SrLaRu2Pb2 (P4mm)

SrLaRu2Pb2 was derived from SrLaRu2Ge2 (P4mm) by replacing Ge by Pb.

Method
We optimised the atoms and lattice with plane-wave r2SCAN in our DFT code, keeping the symmetry. We then ran AM05+SOC (VASP) on the result. For comparison we relaxed it with the hybrid HSE06 (our DFT code) and PBEsol (our DFT code).

Computing times, on virtual CPUs of a shared AMD EPYC server
Method | k-points | One run
r2SCAN (our DFT code) | 9×9×6 | 73 s on 1 CPU
r2SCAN (VASP) | 9×9×6 | not given
PBEsol (our DFT code) | 9×9×6 | 45 s on 1 CPU
AM05+SOC (VASP) | 9×9×6 | not given
r2SCAN+SOC (our DFT code) | 9×9×6 | 84 s on 2 CPUs
HSE06 (our DFT code) | 7×7×5 | 56 s on 6 CPUs
PBEsol+DMFT (w2dynamics) | 8×8×6 | not given
One run is the wall time to compute the 6-atom cell from scratch, at fixed geometry with those k-points, plus any analysis of its bands, orbitals and charges, which differs between methods. DMFT's k-points and times are for primitive cells, which can have fewer atoms, and one run covers its bands and all the iterations of its loop.

HSE06 tends to make a metal's bands too wide and its moments too large, so a GGA is often nearer to measurement. The density of states is a broadened average over interpolated bands, and can be 20% or more from the value at the Fermi level itself. A review of the runs doubts the density of states, as the average over energy may be far from the value at the Fermi level itself, and can even change the other way.

Structure
Tetragonal, P4mm (No. 99), with a = 4.693 Å, c = 7.239 Å
Pb 1a (0, 0, 0.466), 1b (1/2, 1/2, 0.878)
Sr 1a (0, 0, 0.975)
Ru 2c (0, 1/2, 0.668)
La 1b (1/2, 1/2, 0.400)

Stability
At 0 K, PBEsol finds no imaginary vibration at the zone centre, though the machine-learned potential PET-OMAD-S finds almost no stiffness against one strain.

Properties
Formation energy (eV/atom): r2SCAN gives −0.294, HSE06 gives −0.310, PBEsol gives −0.180
Volume per atom (Å³): r2SCAN gives 26.58, HSE06 gives 26.45, PBEsol gives 25.69
Bulk modulus (GPa): HSE06 gives 55, PBEsol gives 57
Density of states at E_F (states/eV per atom): r2SCAN gives 0.73, HSE06 gives 0.60, PBEsol gives 0.82, AM05+SOC gives 0.82
Shear modulus (GPa): HSE06 gives 28, PBEsol gives 24
Debye temperature from elasticity (K): HSE06 gives 198, PBEsol gives 185
Highest phonon at Γ (cm⁻¹): HSE06 gives 185, PBEsol gives 182

It has no band gap in r2SCAN. It has none in HSE06 either. OFR2 in the program VASP has no result, as it failed a test of convergence. Dynamical mean-field theory (PBEsol+DMFT in w2dynamics; U = 4.7 eV and J = 0.62 eV on Ru d; no 4f states) describes the paramagnet at 600 K. Such results depend on U and J. The paramagnet is a Fermi liquid. It has a mass enhancement of 1.1 and no large unscreened d moment.